Relaxed structures: RuNi3Ge2Si2

Biaxial strain was applied to RuNi3Ge2Si2 in the (001) plane. Positive strain is tensile. Indices refer to the conventional cell of the ordered crystal (Pm). The atoms and the rest of the lattice relaxed, so that the only stress is the imposed one.

RuNi3Ge2Si2 (Pm), relaxed in revTPSS (VASP):
{"group": "Pm", "cell": {"a": 5.508, "b": 3.077, "c": 6.041, "beta": 90.06}, "sites": [["Ge", "1b", 0.3158, 0.5, 0.9248], ["Ge", "1b", 0.8143, 0.5, 0.5698], ["Ni", "1a", 0.0006, 0, 0.8072], ["Ni", "1a", 0.5063, 0, 0.6884], ["Ni", "1b", 0.4926, 0.5, 0.3102], ["Ru", "1b", 0.994, 0.5, 0.1909], ["Si", "1a", 0.1926, 0, 0.4438], ["Si", "1a", 0.6838, 0, 0.0648]]}

RuNi3Ge2Si2 (Pm), relaxed in PBE (CP2K):
{"group": "Pm", "cell": {"a": 5.543, "b": 3.174, "c": 6.125, "beta": 90.09}, "sites": [["Ge", "1b", 0.3143, 0.5, 0.924], ["Ge", "1b", 0.8133, 0.5, 0.5708], ["Ni", "1a", 0.5032, 0, 0.6911], ["Ni", "1a", 0.9978, 0, 0.8059], ["Ni", "1b", 0.4939, 0.5, 0.3078], ["Ru", "1b", 0.9955, 0.5, 0.1924], ["Si", "1a", 0.1947, 0, 0.4395], ["Si", "1a", 0.6874, 0, 0.0684]]}

RuNi3Ge2Si2 (Pm), -1% biaxial strain in the (001) plane, relaxed in PBEsol (VASP):
{"group": "Pm", "cell": {"a": 5.431, "b": 3.072, "c": 6.099, "beta": 90.07}, "sites": [["Ge", "1b", 0.3152, 0.5, 0.9256], ["Ge", "1b", 0.8135, 0.5, 0.5688], ["Ni", "1a", 0.5047, 0, 0.6911], ["Ni", "1a", 0.9992, 0, 0.8057], ["Ni", "1b", 0.4936, 0.5, 0.3082], ["Ru", "1b", 0.9949, 0.5, 0.1925], ["Si", "1a", 0.1939, 0, 0.4429], ["Si", "1a", 0.685, 0, 0.0651]]}

RuNi3Ge2Si2 (Pm), -1% biaxial strain in the (001) plane, relaxed in PBE (CP2K):
{"group": "Pm", "cell": {"a": 5.487, "b": 3.143, "c": 6.182, "beta": 90.09}, "sites": [["Ge", "1b", 0.3144, 0.5, 0.9254], ["Ge", "1b", 0.8132, 0.5, 0.5692], ["Ni", "1a", 0.5026, 0, 0.6917], ["Ni", "1a", 0.9974, 0, 0.8056], ["Ni", "1b", 0.4942, 0.5, 0.3071], ["Ru", "1b", 0.9958, 0.5, 0.1935], ["Si", "1a", 0.1952, 0, 0.4404], ["Si", "1a", 0.6872, 0, 0.067]]}

RuNi3Ge2Si2 (Pm), -2% biaxial strain in the (001) plane, relaxed in PBEsol (VASP):
{"group": "Pm", "cell": {"a": 5.377, "b": 3.041, "c": 6.16, "beta": 90.06}, "sites": [["Ge", "1b", 0.315, 0.5, 0.927], ["Ge", "1b", 0.8132, 0.5, 0.5672], ["Ni", "1a", 0.5041, 0, 0.692], ["Ni", "1a", 0.9984, 0, 0.8053], ["Ni", "1b", 0.4942, 0.5, 0.3071], ["Ru", "1b", 0.9955, 0.5, 0.1938], ["Si", "1a", 0.1946, 0, 0.4438], ["Si", "1a", 0.685, 0, 0.0638]]}

RuNi3Ge2Si2 (Pm), -2% biaxial strain in the (001) plane, relaxed in PBE (CP2K):
{"group": "Pm", "cell": {"a": 5.431, "b": 3.111, "c": 6.242, "beta": 90.07}, "sites": [["Ge", "1b", 0.3143, 0.5, 0.9269], ["Ge", "1b", 0.8128, 0.5, 0.5676], ["Ni", "1a", 0.502, 0, 0.6924], ["Ni", "1a", 0.9969, 0, 0.8053], ["Ni", "1b", 0.4947, 0.5, 0.306], ["Ru", "1b", 0.9963, 0.5, 0.1947], ["Si", "1a", 0.1959, 0, 0.4413], ["Si", "1a", 0.6871, 0, 0.0657]]}

RuNi3Ge2Si2 (Pm), -3% biaxial strain in the (001) plane, relaxed in PBEsol (VASP):
{"group": "Pm", "cell": {"a": 5.322, "b": 3.01, "c": 6.226, "beta": 90.06}, "sites": [["Ge", "1b", 0.3146, 0.5, 0.9285], ["Ge", "1b", 0.8127, 0.5, 0.5655], ["Ni", "1a", 0.5034, 0, 0.6932], ["Ni", "1a", 0.9976, 0, 0.8048], ["Ni", "1b", 0.4949, 0.5, 0.3059], ["Ru", "1b", 0.9961, 0.5, 0.1952], ["Si", "1a", 0.1956, 0, 0.4446], ["Si", "1a", 0.6852, 0, 0.0624]]}

RuNi3Ge2Si2 (Pm), -3% biaxial strain in the (001) plane, relaxed in revTPSS (VASP):
{"group": "Pm", "cell": {"a": 5.343, "b": 2.984, "c": 6.228, "beta": 90.03}, "sites": [["Ge", "1b", 0.3149, 0.5, 0.9291], ["Ge", "1b", 0.8132, 0.5, 0.5646], ["Ni", "1a", 0.5042, 0, 0.6916], ["Ni", "1a", 0.9979, 0, 0.8059], ["Ni", "1b", 0.4945, 0.5, 0.3066], ["Ru", "1b", 0.9958, 0.5, 0.1948], ["Si", "1a", 0.1951, 0, 0.4465], ["Si", "1a", 0.6843, 0, 0.0609]]}

RuNi3Ge2Si2 (Pm), -3% biaxial strain in the (001) plane, relaxed in PBE (CP2K):
{"group": "Pm", "cell": {"a": 5.376, "b": 3.079, "c": 6.308, "beta": 90.07}, "sites": [["Ge", "1b", 0.314, 0.5, 0.9285], ["Ge", "1b", 0.8123, 0.5, 0.566], ["Ni", "1a", 0.5012, 0, 0.6935], ["Ni", "1a", 0.9961, 0, 0.8048], ["Ni", "1b", 0.4954, 0.5, 0.3046], ["Ru", "1b", 0.9969, 0.5, 0.1962], ["Si", "1a", 0.1969, 0, 0.4422], ["Si", "1a", 0.6874, 0, 0.0643]]}

RuNi3Ge2Si2 (Pm), -3% biaxial strain in the (001) plane, other dimensions held, relaxed in PBEsol (VASP):
{"group": "Pm", "cell": {"a": 5.322, "b": 3.01, "c": 6.041, "beta": 90.07}, "sites": [["Ge", "1b", 0.3167, 0.5, 0.9259], ["Ge", "1b", 0.8147, 0.5, 0.5681], ["Ni", "1a", 0.5061, 0, 0.69], ["Ni", "1a", 0, 0, 0.8066], ["Ni", "1b", 0.4929, 0.5, 0.3088], ["Ru", "1b", 0.9942, 0.5, 0.1924], ["Si", "1a", 0.1932, 0, 0.4447], ["Si", "1a", 0.6822, 0, 0.0634]]}

RuNi3Ge2Si2 (Pm), -3% biaxial strain in the (001) plane, other dimensions held, relaxed in PBE (CP2K):
{"group": "Pm", "cell": {"a": 5.376, "b": 3.079, "c": 6.125, "beta": 90.08}, "sites": [["Ge", "1b", 0.3161, 0.5, 0.926], ["Ge", "1b", 0.8143, 0.5, 0.5684], ["Ni", "1a", 0.5043, 0, 0.6909], ["Ni", "1a", 0.9987, 0, 0.8063], ["Ni", "1b", 0.4932, 0.5, 0.3077], ["Ru", "1b", 0.9949, 0.5, 0.1932], ["Si", "1a", 0.1943, 0, 0.4424], ["Si", "1a", 0.6842, 0, 0.0651]]}
